Pt4Cu5Ge (P-1)

The starting structure is a calculated one from the Alexandria database (agm006128418).

How was it computed?
Structure relaxed by r2SCAN in our DFT code. Also run on that structure: the hybrid HSE06 (our DFT code). Relaxed separately: PBEsol (our DFT code) and the machine-learned potential PET-OMat-S.

Computing times, on virtual CPUs of a shared AMD EPYC server
Method | k-points | One run
r2SCAN (our DFT code) | 7×6×5 | 2.4 min on 1 CPU
r2SCAN (VASP) | 7×6×5 | not given
PBEsol (our DFT code) | 7×6×5 | 80 s on 1 CPU
r2SCAN+rVV10+SOC (our DFT code) | 7×6×5 | 94 s on 4 CPUs
HSE06 (our DFT code) | 7×6×5 | 60 s on 8 CPUs
PET-OMat-S | n/a | under 1 s on 1 CPU
One run is the wall time to compute the 10-atom cell from scratch, at fixed geometry with those k-points, plus any analysis of its bands, orbitals and charges, which differs between methods.

HSE06 tends to make a metal's bands too wide and its moments too large, so a GGA is often nearer to measurement. The density of states is a broadened average over interpolated bands, and can be 20% or more from the value at the Fermi level itself.

Where are the atoms?
data_Pt4Cu5Ge
_symmetry_space_group_name_H-M 'P-1'
_symmetry_Int_Tables_number 2
_cell_length_a 4.452
_cell_length_b 5.294
_cell_length_c 6.121
_cell_angle_alpha 75.89
_cell_angle_beta 74.14
_cell_angle_gamma 79.33
loop_
_atom_site_label
_atom_site_fract_x
_atom_site_fract_y
_atom_site_fract_z
Cu1 0 0 0
Cu2 0.22 0.2821 0.5991
Cu3 0.4145 0.0838 0.2033
Ge1 0 0.5 0
Pt1 0.8199 0.2117 0.3861
Pt2 0.377 0.6043 0.1973

What does the calculation predict?
Property | Method and value
Formation energy (eV/atom) | r2SCAN gives −0.238, PBEsol gives −0.227, PET-OMat-S gives −0.223
Volume per atom (Å³) | r2SCAN gives 13.35, PBEsol gives 13.16, PET-OMat-S gives 13.71
Bulk modulus (GPa) | PBEsol gives 212, PET-OMat-S gives 179
Density of states at E_F (states/eV per atom) | r2SCAN gives 0.30, HSE06 gives 0.23, PBEsol gives 0.32
Shear modulus (GPa) | PBEsol gives 65, PET-OMat-S gives 56
Debye temperature from elasticity (K) | PBEsol gives 299, PET-OMat-S gives 279

It has no band gap in r2SCAN. It has none in HSE06 either.

What is known of its stability?
At 0 K, PBEsol finds no imaginary vibration at the zone centre.